Relaxed structures: TiSnS4

In TiSnS4, one Ti atom in 4 was replaced by Nb, Hf or Bi. All runs used one cell of 24 atoms, in which the atoms and the lattice relaxed.

Hf substituting for Ti in TiSnS4 (P2/m), 1 in 4, relaxed in PBE+D3(BJ):
{"group": "C2/m", "cell": {"a": 11.308, "b": 14.193, "c": 8.351, "beta": 131.25}, "sites": [["Hf", "2a", 0, 0, 0], ["S", "4i", 0.2061, 0.5, 0.6685], ["S", "4i", 0.2133, 0, 0.6863], ["S", "8j", 0.0457, 0.3764, 0.8447], ["S", "8j", 0.0512, 0.1307, 0.8436], ["S", "8j", 0.215, 0.2529, 0.6845], ["Sn", "8j", 0.2407, 0.1256, 0.4962], ["Ti", "2b", 0, 0.5, 0], ["Ti", "4g", 0, 0.2574, 0]]}

Bi substituting for Ti in TiSnS4 (P2/m), 1 in 4, relaxed in PBE+D3(BJ):
{"group": "C2/m", "cell": {"a": 11.221, "b": 14.396, "c": 8.345, "beta": 130.77}, "sites": [["Bi", "2a", 0, 0, 0], ["S", "4i", 0.1907, 0.5, 0.6409], ["S", "4i", 0.2126, 0, 0.69], ["S", "8j", 0.0485, 0.3789, 0.8464], ["S", "8j", 0.05, 0.1416, 0.8342], ["S", "8j", 0.2155, 0.2546, 0.6857], ["Sn", "8j", 0.2383, 0.1264, 0.4998], ["Ti", "2b", 0, 0.5, 0], ["Ti", "4g", 0, 0.2629, 0]]}
